Relaxed structures: HgSbAs

In HgSbAs, one Sb atom in 9 was replaced by Si, Ga or Bi. All runs used one cell of 27 atoms, in which the atoms and the lattice relaxed.

HgSbAs (P3m1), relaxed in PBEsol:
{"group": "P3m1", "cell": {"a": 3.961, "c": 5.515}, "sites": [["As", "1b", "1/3", "2/3", 0.3441], ["Hg", "1a", 0, 0, 0.0027], ["Sb", "1c", "2/3", "1/3", 0.6203]]}

HgSbAs (P3m1), relaxed in r2SCAN:
{"group": "P3m1", "cell": {"a": 3.994, "c": 5.839}, "sites": [["As", "1b", "1/3", "2/3", 0.3578], ["Hg", "1a", 0, 0, 0.9993], ["Sb", "1c", "2/3", "1/3", 0.6101]]}

HgSbAs (P3m1), relaxed in HSE06:
{"group": "P3m1", "cell": {"a": 3.968, "c": 5.946}, "sites": [["As", "1b", "1/3", "2/3", 0.3601], ["Hg", "1a", 0, 0, 0.9999], ["Sb", "1c", "2/3", "1/3", 0.6071]]}

Si substituting for Sb in HgSbAs (P3m1), 1 in 9, relaxed in PBEsol:
{"group": "R3m", "cell": {"a": 11.821, "c": 16.384}, "sites": [["As", "9b", 0.1033, 0.2065, 0.8985], ["As", "9b", 0.1102, 0.5551, 0.8912], ["As", "9b", 0.1109, 0.2218, 0.5596], ["Hg", "9b", 0.2002, 0.1001, 0.1045], ["Hg", "9b", 0.2202, 0.1101, 0.4456], ["Hg", "9b", 0.2217, 0.4434, 0.446], ["Sb", "3a", 0, 0, 0.318], ["Sb", "3a", 0, 0, 0.6541], ["Sb", "18c", 0.0018, 0.335, 0.6529], ["Si", "3a", 0, 0, 0.9759]]}

Si substituting for Sb in HgSbAs (P3m1), 1 in 9, relaxed in r2SCAN:
{"group": "R3m", "cell": {"a": 11.903, "c": 17.271}, "sites": [["As", "9b", 0.1037, 0.2075, 0.9016], ["As", "9b", 0.1099, 0.5549, 0.8961], ["As", "9b", 0.1106, 0.2213, 0.5637], ["Hg", "9b", 0.1982, 0.0991, 0.1034], ["Hg", "9b", 0.2197, 0.1098, 0.4454], ["Hg", "9b", 0.2214, 0.4427, 0.4449], ["Sb", "3a", 0, 0, 0.3152], ["Sb", "3a", 0, 0, 0.6512], ["Sb", "18c", 0.0003, 0.3316, 0.983], ["Si", "3a", 0, 0, 0.9716]]}

Si substituting for Sb in HgSbAs (P3m1), 1 in 9, relaxed in HSE06:
{"group": "R3m", "cell": {"a": 11.828, "c": 17.565}, "sites": [["As", "9b", 0.1036, 0.2071, 0.9026], ["As", "9b", 0.1099, 0.5549, 0.8965], ["As", "9b", 0.1106, 0.2212, 0.5644], ["Hg", "9b", 0.1992, 0.0996, 0.1035], ["Hg", "9b", 0.2194, 0.1097, 0.4454], ["Hg", "9b", 0.2214, 0.4428, 0.4454], ["Sb", "3a", 0, 0, 0.314], ["Sb", "3a", 0, 0, 0.6501], ["Sb", "18c", 0.0005, 0.3322, 0.9818], ["Si", "3a", 0, 0, 0.9727]]}

Ga substituting for Sb in HgSbAs (P3m1), 1 in 9, relaxed in PBEsol:
27
Lattice="-5.9286 3.423 -5.4457 -5.9286 -3.423 5.4457 0 6.8464 5.4459" pbc="T T T"
Sb -7.926 2.317 -3.401
Sb -3.961 2.317 -3.401
Ga -5.944 5.71 -3.05
Hg -5.944 3.396 -0.036
Sb -7.945 2.266 2.043
Sb -3.942 2.266 2.043
Sb -9.926 5.699 2.044
Sb -5.944 5.709 1.981
Sb -1.961 5.699 2.044
Sb -5.944 -1.137 2.068
As -7.91 4.574 3.543
As -3.978 4.574 3.543
As -5.944 7.979 3.543
As -9.909 1.153 3.563
As -5.944 1.172 3.566
As -1.979 1.153 3.563
Hg -9.871 3.444 5.413
Hg -2.016 3.444 5.413
Hg -5.944 3.461 5.407
Hg -7.889 6.834 5.408
Hg -3.998 6.834 5.408
Hg -5.944 -3.119 5.596
Hg -7.662 -0.144 5.595
Hg -4.225 -0.144 5.595
As -5.944 1.131 9.009
As -7.942 4.555 9.014
As -3.945 4.555 9.014

Bi substituting for Sb in HgSbAs (P3m1), 1 in 9, relaxed in PBEsol:
{"group": "R3m", "cell": {"a": 11.917, "c": 16.577}, "sites": [["As", "9b", 0.1057, 0.5529, 0.224], ["As", "9b", 0.1108, 0.5554, 0.5598], ["As", "9b", 0.111, 0.222, 0.226], ["Bi", "3a", 0, 0, 0.655], ["Hg", "9b", 0.22, 0.4401, 0.4464], ["Hg", "9b", 0.222, 0.4441, 0.7787], ["Hg", "9b", 0.2221, 0.1111, 0.4455], ["Sb", "3a", 0, 0, 0.3177], ["Sb", "3a", 0, 0, 0.9844], ["Sb", "18c", 0.0005, 0.3337, 0.6505]]}

Bi substituting for Sb in HgSbAs (P3m1), 1 in 9, relaxed in r2SCAN:
{"group": "R3m", "cell": {"a": 12.033, "c": 17.554}, "sites": [["As", "9b", 0.1035, 0.5518, 0.5612], ["As", "9b", 0.1108, 0.2216, 0.5646], ["As", "9b", 0.111, 0.5555, 0.8982], ["Bi", "3a", 0, 0, 0.9843], ["Hg", "9b", 0.2208, 0.4415, 0.7781], ["Hg", "9b", 0.2217, 0.4435, 0.1108], ["Hg", "9b", 0.2218, 0.4437, 0.4446], ["Sb", "3a", 0, 0, 0.3147], ["Sb", "3a", 0, 0, 0.6486], ["Sb", "18c", 0.0008, 0.3335, 0.9802]]}

Bi substituting for Sb in HgSbAs (P3m1), 1 in 9, relaxed in HSE06 (doubtful: it relaxed to a cell whose proportions differ from the given one's by over 8%):
{"group": "R3m", "cell": {"a": 11.933, "c": 18.122}, "sites": [["As", "9b", 0.1035, 0.5518, 0.5622], ["As", "9b", 0.1106, 0.2212, 0.5666], ["As", "9b", 0.1107, 0.5554, 0.8994], ["Bi", "3a", 0, 0, 0.9822], ["Hg", "9b", 0.2211, 0.4421, 0.7781], ["Hg", "9b", 0.2211, 0.4421, 0.445], ["Hg", "9b", 0.2221, 0.4442, 0.111], ["Sb", "3a", 0, 0, 0.3126], ["Sb", "3a", 0, 0, 0.648], ["Sb", "18c", 0, 0.3344, 0.6453]]}
